Computed properties of CuIn3P2Te2 (P-4m2)

The starting structure is a calculated one, made by putting other elements into a structure from the Materials Project or the Crystallography Open Database and relaxing it with the learned potential PET-OMat.

How was it computed?
We optimised the atoms and lattice with plane-wave PBEsol in VASP, keeping the symmetry. For comparison we relaxed it with the hybrid HSE06 (VASP) and the machine-learned potential PET-MAD-S 1.6+D3(BJ).

Computing times, on virtual CPUs of a shared Intel Xeon server
Method | k-points | One run
PBEsol (VASP) | 6×6×2 | not given
r2SCAN (VASP) | 6×6×2 | not given
TASK (GPAW) | 6×6×2 | 2 min on 2 CPUs
PBE0 (PySCF) | 3×3×1 | not given
HSE06 (VASP) | 5×5×2 | not given
PET-MAD-S 1.6+D3(BJ) | n/a | under 1 s on 1 CPU
One run is the wall time to compute the 8-atom cell from scratch, at fixed geometry with those k-points, plus any analysis of its bands, orbitals and charges, which differs between methods. Semilocal runs correct the energies, forces and stresses of HSE06 (VASP) for a coarse k-mesh, and a single run's time leaves them out.

Spin-orbit coupling is left out of the properties listed below, though the crystal holds Te. The formation energy's elemental references include orthorhombic P. The HSE06 k-mesh is coarse, which can put its gap about 0.1 eV off.

Where are the atoms?
The crystal is tetragonal (P-4m2). Its primitive cell in JSON:
{"lattice_angstrom": [[4.2619, 0.0, 0.0], [0.0, 4.2619, 0.0], [0.0, 0.0, 12.094]], "species": ["P", "P", "Cu", "In", "In", "In", "Te", "Te"], "fractional": [[0.0, 0.5, 0.3815], [0.5, 0.0, 0.6185], [0.0, 0.0, 0.0], [0.0, 0.0, 0.5], [0.5, 0.5, 0.2637], [0.5, 0.5, 0.7363], [0.0, 0.5, 0.8859], [0.5, 0.0, 0.1141]]}

What is known of its stability?
At 0 K, PBEsol finds no imaginary vibration at the zone centre.

What does the calculation predict?
Method | Band gap (eV) | Formation energy (eV/atom) | Volume per atom (Å³) | Bulk modulus (GPa)
PBEsol | 0.00 | −0.202 | 27.46 | 58
HSE06 | 0.81 | −0.366 | 27.96 | n/a
PET-MAD-S 1.6+D3(BJ) | n/a | −0.340 | 27.42 | 58

It has no band gap in PBEsol. PBE0 typically makes a semiconductor's gap 0.5 eV too wide. The hybrid PBE0 in the program PySCF disagrees on the band gap, giving 1.23 eV.